Relaxed structures: Nb4W3Mo2

In Nb4W3Mo2, every W atom was replaced by Al or Ta. Each began in the structure of Nb4W3Mo2, and the atoms and the lattice relaxed within its symmetry.

Nb4W3Mo2 (P-3m1), relaxed in PBEsol (our DFT code):
{"group": "P-3m1", "cell": {"a": 4.509, "c": 8.344}, "sites": [["Mo", "2d", "1/3", "2/3", 0.7737], ["Nb", "2c", 0, 0, 0.3306], ["Nb", "2d", "1/3", "2/3", 0.1106], ["W", "1a", 0, 0, 0], ["W", "2d", "1/3", "2/3", 0.4507]]}

Nb4W3Mo2 (P-3m1), relaxed in LDA (GPAW):
{"group": "P-3m1", "cell": {"a": 4.474, "c": 8.272}, "sites": [["Mo", "2d", "1/3", "2/3", 0.7737], ["Nb", "2c", 0, 0, 0.3307], ["Nb", "2d", "1/3", "2/3", 0.1105], ["W", "1a", 0, 0, 0], ["W", "2d", "1/3", "2/3", 0.4504]]}

Nb4W3Mo2 (P-3m1), relaxed in MS1 (VASP):
{"group": "P-3m1", "cell": {"a": 4.522, "c": 8.381}, "sites": [["Mo", "2d", "1/3", "2/3", 0.7733], ["Nb", "2c", 0, 0, 0.3307], ["Nb", "2d", "1/3", "2/3", 0.1106], ["W", "1a", 0, 0, 0], ["W", "2d", "1/3", "2/3", 0.4512]]}

Nb4W3Mo2 (P-3m1), relaxed in r2SCAN+SOC (our DFT code):
{"group": "P-3m1", "cell": {"a": 4.539, "c": 8.408}, "sites": [["Mo", "2d", "1/3", "2/3", 0.7733], ["Nb", "2c", 0, 0, 0.3305], ["Nb", "2d", "1/3", "2/3", 0.1107], ["W", "1a", 0, 0, 0], ["W", "2d", "1/3", "2/3", 0.4515]]}

Nb4W3Mo2 (P-3m1), relaxed in HSE06 (our DFT code):
{"group": "P-3m1", "cell": {"a": 4.518, "c": 8.39}, "sites": [["Mo", "2d", "1/3", "2/3", 0.773], ["Nb", "2c", 0, 0, 0.3298], ["Nb", "2d", "1/3", "2/3", 0.1105], ["W", "1a", 0, 0, 0], ["W", "2d", "1/3", "2/3", 0.452]]}

Nb4Al3Mo2 (P-3m1), relaxed in PBEsol (our DFT code):
{"group": "P-3m1", "cell": {"a": 4.517, "c": 8.289}, "sites": [["Al", "1a", 0, 0, 0], ["Al", "2d", "1/3", "2/3", 0.4554], ["Mo", "2d", "1/3", "2/3", 0.7832], ["Nb", "2c", 0, 0, 0.333], ["Nb", "2d", "1/3", "2/3", 0.1167]]}

Nb4Al3Mo2 (P-3m1), relaxed in MS1 (VASP):
{"group": "P-3m1", "cell": {"a": 4.549, "c": 8.304}, "sites": [["Al", "1a", 0, 0, 0], ["Al", "2d", "1/3", "2/3", 0.4546], ["Mo", "2d", "1/3", "2/3", 0.783], ["Nb", "2c", 0, 0, 0.3331], ["Nb", "2d", "1/3", "2/3", 0.1156]]}

Nb4Al3Mo2 (P-3m1), relaxed in r2SCAN+SOC (our DFT code):
{"group": "P-3m1", "cell": {"a": 4.55, "c": 8.335}, "sites": [["Al", "1a", 0, 0, 0], ["Al", "2d", "1/3", "2/3", 0.4551], ["Mo", "2d", "1/3", "2/3", 0.7827], ["Nb", "2c", 0, 0, 0.3328], ["Nb", "2d", "1/3", "2/3", 0.1158]]}

Nb4Al3Mo2 (P-3m1), relaxed in HSE06 (our DFT code):
{"group": "P-3m1", "cell": {"a": 4.541, "c": 8.289}, "sites": [["Al", "1a", 0, 0, 0], ["Al", "2d", "1/3", "2/3", 0.454], ["Mo", "2d", "1/3", "2/3", 0.7832], ["Nb", "2c", 0, 0, 0.332], ["Nb", "2d", "1/3", "2/3", 0.1152]]}

Nb4Ta3Mo2 (P-3m1), relaxed in PBEsol (our DFT code):
{"group": "P-3m1", "cell": {"a": 4.6, "c": 8.334}, "sites": [["Mo", "2d", "1/3", "2/3", 0.7776], ["Nb", "2c", 0, 0, 0.3308], ["Nb", "2d", "1/3", "2/3", 0.1113], ["Ta", "1a", 0, 0, 0], ["Ta", "2d", "1/3", "2/3", 0.4487]]}

Nb4Ta3Mo2 (P-3m1), relaxed in LDA (GPAW):
{"group": "P-3m1", "cell": {"a": 4.557, "c": 8.275}, "sites": [["Mo", "2d", "1/3", "2/3", 0.7776], ["Nb", "2c", 0, 0, 0.3308], ["Nb", "2d", "1/3", "2/3", 0.1111], ["Ta", "1a", 0, 0, 0], ["Ta", "2d", "1/3", "2/3", 0.4482]]}

Nb4Ta3Mo2 (P-3m1), relaxed in MS1 (VASP):
{"group": "P-3m1", "cell": {"a": 4.617, "c": 8.354}, "sites": [["Mo", "2d", "1/3", "2/3", 0.7773], ["Nb", "2c", 0, 0, 0.3307], ["Nb", "2d", "1/3", "2/3", 0.1114], ["Ta", "1a", 0, 0, 0], ["Ta", "2d", "1/3", "2/3", 0.4498]]}

Nb4Ta3Mo2 (P-3m1), relaxed in r2SCAN+SOC (our DFT code):
{"group": "P-3m1", "cell": {"a": 4.642, "c": 8.379}, "sites": [["Mo", "2d", "1/3", "2/3", 0.7775], ["Nb", "2c", 0, 0, 0.3311], ["Nb", "2d", "1/3", "2/3", 0.1113], ["Ta", "1a", 0, 0, 0], ["Ta", "2d", "1/3", "2/3", 0.4503]]}

Nb4Ta3Mo2 (P-3m1), relaxed in HSE06 (our DFT code):
{"group": "P-3m1", "cell": {"a": 4.643, "c": 8.316}, "sites": [["Mo", "2d", "1/3", "2/3", 0.7781], ["Nb", "2c", 0, 0, 0.3302], ["Nb", "2d", "1/3", "2/3", 0.1114], ["Ta", "1a", 0, 0, 0], ["Ta", "2d", "1/3", "2/3", 0.4518]]}

Nb4Ta3Mo2 (P-3m1), held on the lattice of Nb4W3Mo2, relaxed in r2SCAN (our DFT code):
{"group": "P-3m1", "cell": {"a": 4.537, "c": 8.413}, "sites": [["Mo", "2d", "1/3", "2/3", 0.7775], ["Nb", "2c", 0, 0, 0.3308], ["Nb", "2d", "1/3", "2/3", 0.1115], ["Ta", "1a", 0, 0, 0], ["Ta", "2d", "1/3", "2/3", 0.4484]]}

Nb4Ta3Mo2 (P-3m1), held on the lattice of Nb4W3Mo2, relaxed in PBEsol (our DFT code):
{"group": "P-3m1", "cell": {"a": 4.509, "c": 8.344}, "sites": [["Mo", "2d", "1/3", "2/3", 0.7776], ["Nb", "2c", 0, 0, 0.3307], ["Nb", "2d", "1/3", "2/3", 0.1113], ["Ta", "1a", 0, 0, 0], ["Ta", "2d", "1/3", "2/3", 0.4473]]}

Nb4Ta3Mo2 (P-3m1), held on the lattice of Nb4W3Mo2, relaxed in MS1 (VASP):
{"group": "P-3m1", "cell": {"a": 4.522, "c": 8.382}, "sites": [["Mo", "2d", "1/3", "2/3", 0.7773], ["Nb", "2c", 0, 0, 0.3306], ["Nb", "2d", "1/3", "2/3", 0.1114], ["Ta", "1a", 0, 0, 0], ["Ta", "2d", "1/3", "2/3", 0.4482]]}

Nb4Ta3Mo2 (P-3m1), held on the lattice of Nb4W3Mo2, relaxed in r2SCAN+SOC (our DFT code):
{"group": "P-3m1", "cell": {"a": 4.539, "c": 8.408}, "sites": [["Mo", "2d", "1/3", "2/3", 0.7773], ["Nb", "2c", 0, 0, 0.331], ["Nb", "2d", "1/3", "2/3", 0.1115], ["Ta", "1a", 0, 0, 0], ["Ta", "2d", "1/3", "2/3", 0.4485]]}

Nb4Ta3Mo2 (P-3m1), held on the lattice of Nb4W3Mo2, relaxed in HSE06 (our DFT code):
{"group": "P-3m1", "cell": {"a": 4.517, "c": 8.391}, "sites": [["Mo", "2d", "1/3", "2/3", 0.7776], ["Nb", "2c", 0, 0, 0.3304], ["Nb", "2d", "1/3", "2/3", 0.1119], ["Ta", "1a", 0, 0, 0], ["Ta", "2d", "1/3", "2/3", 0.4494]]}
